Relaxed structures: SrTiO3

Biaxial strain was applied to SrTiO3 in the (001) plane. Positive strain is tensile. The atoms and the rest of the lattice relaxed, so that the only stress is the imposed one.

SrTiO3 (Imma), relaxed in PBE (VASP):
{"group": "Imma", "cell": {"a": 5.57, "b": 7.869, "c": 5.58}, "sites": [["O", "4e", 0, 0.25, 0.4718], ["O", "8g", 0.25, 0.0143, 0.75], ["Sr", "4e", 0, 0.25, 0.9995], ["Ti", "4b", 0, 0, 0.5]]}

SrTiO3 (Imma), -0.8% biaxial strain in the (001) plane, relaxed in PBE (VASP):
{"group": "Imma", "cell": {"a": 5.525, "b": 7.806, "c": 5.608}, "sites": [["O", "4e", 0, 0.25, 0.4672], ["O", "8g", 0.25, 0.0165, 0.75], ["Sr", "4e", 0, 0.25, 0.0001], ["Ti", "4b", 0, 0, 0.5]]}

SrTiO3 (Imma), -0.8% biaxial strain in the (001) plane, relaxed in LDA (SIESTA):
{"group": "Imma", "cell": {"a": 5.413, "b": 7.649, "c": 5.5}, "sites": [["O", "4e", 0, 0.25, 0.4673], ["O", "8g", 0.25, 0.0163, 0.75], ["Sr", "4e", 0, 0.25, 0.0004], ["Ti", "4b", 0, 0, 0.5]]}

SrTiO3 (Imma), -1.6% biaxial strain in the (001) plane, relaxed in PBE (VASP):
{"group": "Imma", "cell": {"a": 5.481, "b": 7.743, "c": 5.637}, "sites": [["O", "4e", 0, 0.25, 0.4627], ["O", "8g", 0.25, 0.0186, 0.75], ["Sr", "4e", 0, 0.25, 0.0009], ["Ti", "4b", 0, 0, 0.5]]}

SrTiO3 (Imma), -1.6% biaxial strain in the (001) plane, relaxed in LDA (SIESTA):
{"group": "Imma", "cell": {"a": 5.369, "b": 7.588, "c": 5.53}, "sites": [["O", "4e", 0, 0.25, 0.4615], ["O", "8g", 0.25, 0.0191, 0.75], ["Sr", "4e", 0, 0.25, 0.0012], ["Ti", "4b", 0, 0, 0.5]]}

SrTiO3 (Imma), -2.4% biaxial strain in the (001) plane, relaxed in PBE (VASP):
{"group": "Imma", "cell": {"a": 5.436, "b": 7.68, "c": 5.666}, "sites": [["O", "4e", 0, 0.25, 0.4586], ["O", "8g", 0.25, 0.0206, 0.75], ["Sr", "4e", 0, 0.25, 0.0018], ["Ti", "4b", 0, 0, 0.5]]}

SrTiO3 (Imma), -2.4% biaxial strain in the (001) plane, relaxed in LDA (SIESTA):
{"group": "Imma", "cell": {"a": 5.325, "b": 7.526, "c": 5.561}, "sites": [["O", "4e", 0, 0.25, 0.4563], ["O", "8g", 0.25, 0.0215, 0.75], ["Sr", "4e", 0, 0.25, 0.0022], ["Ti", "4b", 0, 0, 0.5]]}

SrTiO3 (Imma), -2.4% biaxial strain in the (001) plane, other dimensions held, relaxed in PBE (VASP):
{"group": "Imma", "cell": {"a": 5.436, "b": 7.68, "c": 5.58}, "sites": [["O", "4e", 0, 0.25, 0.4596], ["O", "8g", 0.25, 0.0203, 0.75], ["Sr", "4e", 0, 0.25, 0.0007], ["Ti", "4b", 0, 0, 0.5]]}

SrTiO3 (Imma), -2.4% biaxial strain in the (001) plane, other dimensions held, relaxed in LDA (SIESTA):
{"group": "Imma", "cell": {"a": 5.325, "b": 7.526, "c": 5.469}, "sites": [["O", "4e", 0, 0.25, 0.4585], ["O", "8g", 0.25, 0.0207, 0.75], ["Sr", "4e", 0, 0.25, 0.0009], ["Ti", "4b", 0, 0, 0.5]]}
